Relaxed structures: Ga2InBAs4

Biaxial strain was applied to Ga2InBAs4 in the (001) plane. Positive strain is tensile. Indices refer to the conventional cell of the ordered crystal (Pm). The atoms and the rest of the lattice relaxed, so that the only stress is the imposed one.

Ga2InBAs4 (Pm), relaxed in r2SCAN (VASP):
{"group": "Pm", "cell": {"a": 6.521, "b": 3.9, "c": 6.814, "beta": 90.17}, "sites": [["As", "1a", 0.3822, 0, 0.3652], ["As", "1a", 0.8256, 0, 0.6541], ["As", "1b", 0.4088, 0.5, 0.8054], ["As", "1b", 0.8814, 0.5, 0.178], ["B", "1a", 0.5052, 0, 0.6557], ["Ga", "1a", 0.0028, 0, 0.3465], ["Ga", "1b", 0.5059, 0.5, 0.1719], ["In", "1b", 0.0082, 0.5, 0.8232]]}

Ga2InBAs4 (Pm), +1.2% biaxial strain in the (001) plane, relaxed in r2SCAN (VASP):
{"group": "Pm", "cell": {"a": 6.601, "b": 3.947, "c": 6.769, "beta": 90.26}, "sites": [["As", "1a", 0.3821, 0, 0.3635], ["As", "1a", 0.8247, 0, 0.6565], ["As", "1b", 0.4082, 0.5, 0.8044], ["As", "1b", 0.881, 0.5, 0.1799], ["B", "1a", 0.506, 0, 0.6547], ["Ga", "1a", 0.0028, 0, 0.3467], ["Ga", "1b", 0.5068, 0.5, 0.172], ["In", "1b", 0.0085, 0.5, 0.8223]]}

Ga2InBAs4 (Pm), +1.2% biaxial strain in the (001) plane, relaxed in PBEsol (VASP):
{"group": "Pm", "cell": {"a": 6.589, "b": 3.93, "c": 6.747, "beta": 90.2}, "sites": [["As", "1a", 0.3821, 0, 0.3647], ["As", "1a", 0.8229, 0, 0.657], ["As", "1b", 0.4094, 0.5, 0.8029], ["As", "1b", 0.8812, 0.5, 0.1791], ["B", "1a", 0.5044, 0, 0.6559], ["Ga", "1a", 0.0035, 0, 0.3473], ["Ga", "1b", 0.5066, 0.5, 0.1717], ["In", "1b", 0.0099, 0.5, 0.8214]]}

Ga2InBAs4 (Pm), +2.4% biaxial strain in the (001) plane, relaxed in r2SCAN (VASP):
{"group": "Pm", "cell": {"a": 6.68, "b": 3.994, "c": 6.727, "beta": 90.35}, "sites": [["As", "1a", 0.3821, 0, 0.3619], ["As", "1a", 0.8238, 0, 0.6587], ["As", "1b", 0.4077, 0.5, 0.8035], ["As", "1b", 0.8807, 0.5, 0.1815], ["B", "1a", 0.5065, 0, 0.6539], ["Ga", "1a", 0.0026, 0, 0.3467], ["Ga", "1b", 0.5078, 0.5, 0.1724], ["In", "1b", 0.0086, 0.5, 0.8213]]}

Ga2InBAs4 (Pm), +2.4% biaxial strain in the (001) plane, relaxed in PBEsol (VASP):
{"group": "Pm", "cell": {"a": 6.667, "b": 3.976, "c": 6.696, "beta": 90.3}, "sites": [["As", "1a", 0.3821, 0, 0.3631], ["As", "1a", 0.8219, 0, 0.6595], ["As", "1b", 0.4088, 0.5, 0.8019], ["As", "1b", 0.8809, 0.5, 0.1808], ["B", "1a", 0.5051, 0, 0.6555], ["Ga", "1a", 0.0034, 0, 0.3471], ["Ga", "1b", 0.5075, 0.5, 0.1723], ["In", "1b", 0.0101, 0.5, 0.8198]]}

Ga2InBAs4 (Pm), +3.6% biaxial strain in the (001) plane, relaxed in r2SCAN (VASP):
{"group": "Pm", "cell": {"a": 6.688, "b": 4.041, "c": 6.758, "beta": 90.45}, "sites": [["As", "1a", 0.3606, 0, 0.3823], ["As", "1a", 0.6608, 0, 0.8231], ["As", "1b", 0.183, 0.5, 0.8805], ["As", "1b", 0.8027, 0.5, 0.4073], ["B", "1a", 0.6532, 0, 0.5073], ["Ga", "1a", 0.3466, 0, 0.0023], ["Ga", "1b", 0.1729, 0.5, 0.5084], ["In", "1b", 0.8203, 0.5, 0.0088]]}

Ga2InBAs4 (Pm), +3.6% biaxial strain in the (001) plane, relaxed in PBEsol (VASP):
{"group": "Pm", "cell": {"a": 6.652, "b": 4.023, "c": 6.745, "beta": 90.4}, "sites": [["As", "1a", 0.3613, 0, 0.3822], ["As", "1a", 0.6621, 0, 0.821], ["As", "1b", 0.1827, 0.5, 0.8806], ["As", "1b", 0.8005, 0.5, 0.4085], ["B", "1a", 0.6546, 0, 0.5059], ["Ga", "1a", 0.3474, 0, 0.0032], ["Ga", "1b", 0.1723, 0.5, 0.5083], ["In", "1b", 0.819, 0.5, 0.0103]]}

Ga2InBAs4 (Pm), +3.6% biaxial strain in the (001) plane, other dimensions held, relaxed in r2SCAN (VASP):
{"group": "Pm", "cell": {"a": 6.758, "b": 4.041, "c": 6.816, "beta": 90.21}, "sites": [["As", "1a", 0.3829, 0, 0.3628], ["As", "1a", 0.8243, 0, 0.6582], ["As", "1b", 0.407, 0.5, 0.8038], ["As", "1b", 0.8814, 0.5, 0.1815], ["B", "1a", 0.5074, 0, 0.6527], ["Ga", "1a", 0.0019, 0, 0.3466], ["Ga", "1b", 0.5084, 0.5, 0.1732], ["In", "1b", 0.0068, 0.5, 0.8213]]}

Ga2InBAs4 (Pm), +3.6% biaxial strain in the (001) plane, other dimensions held, relaxed in PBEsol (VASP):
{"group": "Pm", "cell": {"a": 6.745, "b": 4.023, "c": 6.796, "beta": 90.1}, "sites": [["As", "1a", 0.3828, 0, 0.3641], ["As", "1a", 0.8224, 0, 0.6588], ["As", "1b", 0.4082, 0.5, 0.802], ["As", "1b", 0.8818, 0.5, 0.1809], ["B", "1a", 0.506, 0, 0.6539], ["Ga", "1a", 0.0026, 0, 0.3471], ["Ga", "1b", 0.5083, 0.5, 0.1729], ["In", "1b", 0.0079, 0.5, 0.8203]]}
